Ta3Hf4TiSi8 (Pmm2)

This crystal was modelled from Ta3Ti5Si8 (Pmm2; itself made from TiSi by substitution) by replacing 80% of the Ti by Hf in an ordered pattern.

How was it computed?
We optimised the atoms and lattice with plane-wave PBE, keeping the symmetry. For comparison we relaxed it with the machine-learned potential PET-OMat-S.

Computing times, on virtual CPUs of a shared Intel Xeon (Granite Rapids) server
Method | k-points | One run
PBE | 8×4×3 | 4.6 min on 1 CPU
r2SCAN | 8×4×3 | 4.6 min on 2 CPUs
PET-OMat-S | n/a | under 1 s on 1 CPU
One run is the wall time to compute the 16-atom cell from scratch, at fixed geometry with those k-points, plus any analysis of its bands, orbitals and charges, which differs between methods.

A machine-learned potential finds that this structure, once disturbed, distorts and gains at least 172 meV per atom. The density of states is a broadened average over interpolated bands, and can be 20% or more from the value at the Fermi level itself.

What does the calculation predict?
Method | Formation energy (eV/atom) | Volume per atom (Å³) | Density of states within 0.4 eV of E_F (states/eV per atom)
PBE | −0.366 | 16.84 | 0.52
PET-OMat-S | −0.374 | 16.84 | n/a

It has no band gap in PBE, and the states at the Fermi level are mainly Hf d and Ta d.

What is known of its stability?
At 0 K, PET-OMat-S finds it unstable, with imaginary vibration at the zone centre (down to 68i cm⁻¹).

Where are the atoms?
data_Ta3Hf4TiSi8
_symmetry_space_group_name_H-M 'Pmm2'
_symmetry_Int_Tables_number 25
_cell_length_a 3.673
_cell_length_b 7.555
_cell_length_c 9.714
_cell_angle_alpha 90
_cell_angle_beta 90
_cell_angle_gamma 90
loop_
_atom_site_label
_atom_site_fract_x
_atom_site_fract_y
_atom_site_fract_z
Si1 0 0.2509 0.2927
Si2 0.5 0.2451 0.0451
Si3 0 0.2604 0.748
Si4 0.5 0.251 0.5463
Hf1 0 0.5 0.9998
Hf2 0 0.5 0.5089
Ti1 0.5 0.5 0.7593
Hf3 0.5 0 0.7921
Hf4 0 0 0.522
Ta1 0.5 0.5 0.2515
Ta2 0.5 0 0.2669
Ta3 0 0 0.0413